Relaxed structures: HfTaSi

The crystal structure of HfTaSi was changed from P4/nmm to Fmmm or Ima2. The composition was held, and the atoms and the lattice relaxed within each structure's symmetry.

HfTaSi (P4/nmm), relaxed in SOGGA (VASP):
{"group": "P4/nmm", "origin": 2, "cell": {"a": 3.774, "c": 7.288}, "sites": [["Hf", "2c", 0.25, 0.25, 0.6379], ["Si", "2c", 0.25, 0.25, 0.2628], ["Ta", "2a", 0.25, 0.75, 0]]}

HfTaSi (P4/nmm), relaxed in LDA (Quantum ESPRESSO):
{"group": "P4/nmm", "origin": 2, "cell": {"a": 3.749, "c": 7.256}, "sites": [["Hf", "2c", 0.25, 0.25, 0.6374], ["Si", "2c", 0.25, 0.25, 0.2635], ["Ta", "2a", 0.25, 0.75, 0]]}

HfTaSi (P4/nmm), relaxed in MS2 (GPAW):
{"group": "P4/nmm", "origin": 2, "cell": {"a": 3.788, "c": 7.303}, "sites": [["Hf", "2c", 0.25, 0.25, 0.6382], ["Si", "2c", 0.25, 0.25, 0.263], ["Ta", "2a", 0.25, 0.75, 0]]}

HfTaSi (Ima2), relaxed in SOGGA (VASP):
{"group": "Ima2", "cell": {"a": 5.093, "b": 6.29, "c": 6.278}, "sites": [["Hf", "4b", 0.25, 0.6571, 0.5001], ["Si", "4a", 0, 0, 0.6546], ["Ta", "4b", 0.25, 0.1627, 0.3189]]}

HfTaSi (Ima2), relaxed in LDA (Quantum ESPRESSO):
{"group": "Ima2", "cell": {"a": 5.07, "b": 6.253, "c": 6.239}, "sites": [["Hf", "4b", 0.25, 0.6566, 0.5005], ["Si", "4a", 0, 0, 0.6543], ["Ta", "4b", 0.25, 0.1629, 0.3188]]}

HfTaSi (Ima2), relaxed in MS2 (GPAW):
{"group": "Ima2", "cell": {"a": 5.116, "b": 6.307, "c": 6.293}, "sites": [["Hf", "4b", 0.25, 0.6571, 0.5003], ["Si", "4a", 0, 0, 0.6546], ["Ta", "4b", 0.25, 0.1625, 0.3187]]}
